Relaxed structures: CuGaS2

Superlattices of CuGaS2 and CuAlS2 were built with (001) interfaces. Each has n planes of Ga and then n of Al, and n was varied. Each stands free: its atoms and lattice relaxed, so the two kinds of layer share one in-plane lattice. The two pure crystals are given unstrained, in the same structure.

CuGaS2 (I-42d), relaxed in HSE06 (VASP):
{"group": "I-42d", "cell": {"a": 5.362, "c": 10.526}, "sites": [["Cu", "4a", 0, 0, 0], ["Ga", "4b", 0, 0, 0.5], ["S", "8d", 0.2445, 0.75, 0.625]]}

CuGaS2 (I-42d), relaxed in PBEsol+D3(BJ) (GPAW):
{"group": "I-42d", "cell": {"a": 5.261, "c": 10.459}, "sites": [["Cu", "4a", 0, 0, 0], ["Ga", "4b", 0, 0, 0.5], ["S", "8d", 0.2429, 0.75, 0.125]]}

CuGaS2 (I-42d), relaxed in BEEF-vdW (VASP):
{"group": "I-42d", "cell": {"a": 5.413, "c": 10.666}, "sites": [["Cu", "4a", 0, 0, 0], ["Ga", "4b", 0, 0, 0.5], ["S", "8d", 0.2479, 0.75, 0.625]]}

Cu2AlGaS4 (I-4), 1 + 1 superlattice, relaxed in HSE06 (VASP):
{"group": "I-4", "cell": {"a": 5.355, "c": 10.498}, "sites": [["Al", "2d", 0, 0.5, 0.75], ["Cu", "2a", 0, 0, 0], ["Cu", "2c", 0, 0.5, 0.25], ["Ga", "2b", 0, 0, 0.5], ["S", "8g", 0.2413, 0.7479, 0.6261]]}

Cu2AlGaS4 (I-4), 1 + 1 superlattice, relaxed in PBEsol (VASP):
{"group": "I-4", "cell": {"a": 5.271, "c": 10.465}, "sites": [["Al", "2d", 0, 0.5, 0.75], ["Cu", "2a", 0, 0, 0], ["Cu", "2c", 0, 0.5, 0.25], ["Ga", "2b", 0, 0, 0.5], ["S", "8g", 0.2483, 0.2492, 0.8741]]}

Cu2AlGaS4 (I-4), 1 + 1 superlattice, relaxed in r2SCAN (VASP):
{"group": "I-4", "cell": {"a": 5.308, "c": 10.482}, "sites": [["Al", "2d", 0, 0.5, 0.75], ["Cu", "2a", 0, 0, 0], ["Cu", "2c", 0, 0.5, 0.25], ["Ga", "2b", 0, 0, 0.5], ["S", "8g", 0.2463, 0.7477, 0.6261]]}

Cu2AlGaS4 (I-4), 1 + 1 superlattice, relaxed in PBEsol+D3(BJ) (GPAW):
{"group": "I-4", "cell": {"a": 5.242, "c": 10.419}, "sites": [["Al", "2d", 0, 0.5, 0.75], ["Cu", "2a", 0, 0, 0], ["Cu", "2c", 0, 0.5, 0.25], ["Ga", "2b", 0, 0, 0.5], ["S", "8g", 0.2468, 0.2472, 0.8735]]}

Cu2AlGaS4 (I-4), 1 + 1 superlattice, relaxed in BEEF-vdW (VASP):
{"group": "I-4", "cell": {"a": 5.395, "c": 10.607}, "sites": [["Al", "2d", 0, 0.5, 0.75], ["Cu", "2a", 0, 0, 0], ["Cu", "2c", 0, 0.5, 0.25], ["Ga", "2b", 0, 0, 0.5], ["S", "8g", 0.2432, 0.7466, 0.6266]]}

Cu2AlGaS4 (P2221), 2 + 2 superlattice, relaxed in HSE06 (VASP):
{"group": "P222_1", "cell": {"a": 5.348, "b": 10.487, "c": 5.351}, "sites": [["Al", "2c", 0, 0.1247, 0.75], ["Cu", "2c", 0, 0.3735, 0.25], ["Cu", "2d", 0.5, 0.1236, 0.25], ["Ga", "2d", 0.5, 0.3748, 0.75], ["S", "2a", 0.2377, 0, 0], ["S", "2b", 0.2549, 0.5, 0], ["S", "4e", 0.2488, 0.2481, 0.5087]]}

Cu2AlGaS4 (P2221), 2 + 2 superlattice, relaxed in PBEsol (VASP):
{"group": "P222_1", "cell": {"a": 5.271, "b": 10.466, "c": 5.273}, "sites": [["Al", "2c", 0, 0.1251, 0.75], ["Cu", "2c", 0, 0.3737, 0.25], ["Cu", "2d", 0.5, 0.1238, 0.25], ["Ga", "2d", 0.5, 0.3752, 0.75], ["S", "2a", 0.2471, 0, 0], ["S", "2b", 0.2454, 0.5, 0], ["S", "4e", 0.2494, 0.2485, 0.4993]]}

Cu2AlGaS4 (P2221), 2 + 2 superlattice, relaxed in r2SCAN (VASP):
{"group": "P222_1", "cell": {"a": 5.304, "b": 10.49, "c": 5.307}, "sites": [["Al", "2c", 0, 0.1248, 0.75], ["Cu", "2c", 0, 0.3737, 0.25], ["Cu", "2d", 0.5, 0.1238, 0.25], ["Ga", "2d", 0.5, 0.3749, 0.75], ["S", "2a", 0.2422, 0, 0], ["S", "2b", 0.2495, 0.5, 0], ["S", "4e", 0.2487, 0.2481, 0.5038]]}

Cu2AlGaS4 (P2221), 2 + 2 superlattice, relaxed in BEEF-vdW (VASP):
{"group": "P222_1", "cell": {"a": 5.393, "b": 10.609, "c": 5.397}, "sites": [["Al", "2c", 0, 0.1243, 0.75], ["Cu", "2c", 0, 0.3731, 0.25], ["Cu", "2d", 0.5, 0.1233, 0.25], ["Ga", "2d", 0.5, 0.3745, 0.75], ["S", "2a", 0.238, 0, 0], ["S", "2b", 0.2515, 0.5, 0], ["S", "4e", 0.2478, 0.2471, 0.5069]]}

CuAlS2 (I-42d), relaxed in HSE06 (VASP):
{"group": "I-42d", "cell": {"a": 5.338, "c": 10.468}, "sites": [["Al", "4b", 0, 0, 0.5], ["Cu", "4a", 0, 0, 0], ["S", "8d", 0.2382, 0.75, 0.625]]}

CuAlS2 (I-42d), relaxed in PBEsol+D3(BJ) (GPAW):
{"group": "I-42d", "cell": {"a": 5.219, "c": 10.395}, "sites": [["Al", "4b", 0, 0, 0.5], ["Cu", "4a", 0, 0, 0], ["S", "8d", 0.2485, 0.75, 0.625]]}

CuAlS2 (I-42d), relaxed in BEEF-vdW (VASP):
{"group": "I-42d", "cell": {"a": 5.375, "c": 10.559}, "sites": [["Al", "4b", 0, 0, 0.5], ["Cu", "4a", 0, 0, 0], ["S", "8d", 0.2384, 0.75, 0.625]]}
